Relaxed structures: LiSc2Pt

In LiSc2Pt, one Sc atom in 16 was replaced by Ti or Y. All runs used one cell of 32 atoms, in which the atoms and the lattice relaxed.

LiSc2Pt (Fm-3m), relaxed in r2SCAN (VASP):
{"group": "Fm-3m", "cell": {"a": 6.587}, "sites": [["Li", "4a", 0, 0, 0], ["Pt", "4b", 0, 0, 0.5], ["Sc", "8c", 0.25, 0.25, 0.25]]}

LiSc2Pt (Fm-3m), relaxed in PBEsol (VASP):
{"group": "Fm-3m", "cell": {"a": 6.529}, "sites": [["Li", "4a", 0, 0, 0], ["Pt", "4b", 0, 0, 0.5], ["Sc", "8c", 0.25, 0.25, 0.25]]}

Ti substituting for Sc in LiSc2Pt (Fm-3m), 1 in 16, relaxed in r2SCAN (VASP):
{"group": "F-43m", "cell": {"a": 13.135}, "sites": [["Li", "16e", 0.1258, 0.1258, 0.1258], ["Li", "16e", 0.1277, 0.1277, 0.6277], ["Pt", "16e", 0.1252, 0.1252, 0.3748], ["Pt", "16e", 0.1286, 0.1286, 0.8714], ["Sc", "4a", 0, 0, 0], ["Sc", "4b", 0, 0, 0.5], ["Sc", "4c", 0.25, 0.25, 0.25], ["Sc", "24f", 0, 0, 0.2503], ["Sc", "24g", 0.0009, 0.25, 0.75], ["Ti", "4d", 0.25, 0.25, 0.75]]}

Ti substituting for Sc in LiSc2Pt (Fm-3m), 1 in 16, relaxed in PBEsol (VASP):
{"group": "F-43m", "cell": {"a": 13.018}, "sites": [["Li", "16e", 0.1252, 0.1252, 0.1252], ["Li", "16e", 0.1275, 0.1275, 0.6276], ["Pt", "16e", 0.1251, 0.1251, 0.3749], ["Pt", "16e", 0.1284, 0.1284, 0.8716], ["Sc", "4a", 0, 0, 0], ["Sc", "4b", 0, 0, 0.5], ["Sc", "4c", 0.25, 0.25, 0.25], ["Sc", "24f", 0, 0, 0.2504], ["Sc", "24g", 0.0008, 0.25, 0.75], ["Ti", "4d", 0.25, 0.25, 0.75]]}

Y substituting for Sc in LiSc2Pt (Fm-3m), 1 in 16, relaxed in PBEsol (VASP):
{"group": "F-43m", "cell": {"a": 13.114}, "sites": [["Li", "16e", 0.1221, 0.1221, 0.6221], ["Li", "16e", 0.1245, 0.1245, 0.1245], ["Pt", "16e", 0.1228, 0.1228, 0.8772], ["Pt", "16e", 0.1249, 0.1249, 0.3751], ["Sc", "4a", 0, 0, 0], ["Sc", "4b", 0, 0, 0.5], ["Sc", "4c", 0.25, 0.25, 0.25], ["Sc", "24f", 0, 0, 0.2501], ["Sc", "24g", 0.0027, 0.25, 0.25], ["Y", "4d", 0.25, 0.25, 0.75]]}
